Computed properties of BiIn3Se6 (P21/m)

The starting structure is a calculated one from the Alexandria database (agm006039083).

Method
Our DFT code relaxed the cell in r2SCAN, with our DFT code's soft PAW datasets, plane waves to 500 eV, Gaussian smearing of 0.02 eV. That geometry also served for the hybrid HSE06 (VASP). A copy was also relaxed with PBEsol (our DFT code).

Computing times, on virtual CPUs of a shared AMD EPYC server
Method | k-points | One run
r2SCAN (our DFT code) | 2×6×2 | 1.7 min on 2 CPUs
r2SCAN (VASP) | 2×6×2 | not given
PBEsol (our DFT code) | 2×6×2 | 62 s on 2 CPUs
r2SCAN+rVV10 (our DFT code) | 2×6×2 | 61 s on 2 CPUs
OFR2 (VASP) | 2×6×2 | not given
HSE12 (VASP) | 1×3×1 | not given
HSE06 (VASP) | 1×3×1 | not given
One run is the wall time to compute the 20-atom cell from scratch, at fixed geometry with those k-points, plus any analysis of its bands, orbitals and charges, which differs between methods.

Spin-orbit coupling is left out of the properties listed below, though the crystal holds Bi.

Structure
The crystal is monoclinic (P21/m). Its primitive cell in extended XYZ format, in Å:
20
Lattice="5.7562 0 9.7034 0 4.0591 0 -13.6017 0 1.1023" pbc="T T T"
Se -5.717 3.044 8.233
Se -2.129 1.015 2.573
Se -2.282 3.044 5.709
Se -5.563 1.015 5.097
Se -8.958 3.044 3.094
Se 1.112 1.015 7.712
Se -9.162 3.044 6.601
Se 1.317 1.015 4.205
Se -5.213 3.044 1.449
Se -2.633 1.015 9.356
Se 4.216 3.044 9.186
Se -12.061 1.015 1.619
In -4.1 3.044 10.32
In -3.746 1.015 0.485
In 1.868 3.044 6.097
In -9.713 1.015 4.708
In -4.311 3.044 3.924
In -3.535 1.015 6.882
Bi -0.194 3.044 1.863
Bi -7.651 1.015 8.943

Properties
Method | Band gap (eV) | Formation energy (eV/atom) | Volume per atom (Å³) | Bulk modulus (GPa)
r2SCAN | 1.47 | −0.601 | 28.07 | n/a
HSE06 | 1.82 | n/a | n/a | n/a
PBEsol | 0.99 | −0.452 | 26.53 | 25

In r2SCAN the gap is nearly direct; the valence edge is mainly Se p; the conduction edge is mainly In s and Se p.

Stability
At 0 K, PBEsol finds no imaginary vibration at the zone centre.